Crystal record: La2Co2Si3Ge3 (Pmm2)

La2Co2Si3Ge3 was built from LaCoSi3 (I4mm) by making a 1 + 1 superlattice of Si and Ge (100) planes.

How was it computed?
The geometry is from r2SCAN (VASP, 500 eV cutoff) under symmetry constraints. Values from PBEsol (VASP) and the machine-learned potential PET-OMat-S follow a separate relaxation.

Computing times, on virtual CPUs of a shared Intel Xeon server
Method | k-points | One run
r2SCAN (VASP) | 8×8×4 | not given
r2SCAN (GPAW) | 8×8×4 | 37 min on 8 CPUs
PBEsol (VASP) | 8×8×4 | not given
SCAN (VASP) | 8×8×4 | not given
TASK (VASP) | 8×8×4 | not given
PET-OMat-S | n/a | under 1 s on 1 CPU
One run is the wall time to compute the 10-atom cell from scratch, at fixed geometry with those k-points, plus any analysis of its bands, orbitals and charges, which differs between methods.

The properties listed below are for a state with no moment on Co. The density of states is a broadened average over interpolated bands, and can be 20% or more from the value at the Fermi level itself. The k-mesh alone can make changes of about 3% in the density of states, so its trend here is hardly resolved.

Where are the atoms?
The crystal is orthorhombic, Pmm2 (No. 25), with a = 4.257 Å, b = 4.258 Å, c = 9.734 Å. Its sites are Ge 1a (0, 0, 0.575), 1b (0, 1/2, 0.748), 1b (0, 1/2, 0.241); Si 1d (1/2, 1/2, 0.076), 1c (1/2, 0, 0.243), 1c (1/2, 0, 0.750); Co 1a (0, 0, 0.338), 1d (1/2, 1/2, 0.845); La 1a (0, 0, 0.003), 1d (1/2, 1/2, 0.502).

What does the calculation predict?
Method | Formation energy (eV/atom) | Volume per atom (Å³) | Bulk modulus (GPa) | Density of states within 0.4 eV of E_F (states/eV per atom)
r2SCAN | −0.596 | 17.64 | n/a | 0.35
PBEsol | −0.713 | 17.25 | n/a | 0.37
PET-OMat-S | −0.633 | 17.92 | 102 | n/a

It has no band gap in r2SCAN.

What is known of its stability?
At 0 K, PET-OMat-S finds no imaginary vibration in a supercell of 40 atoms.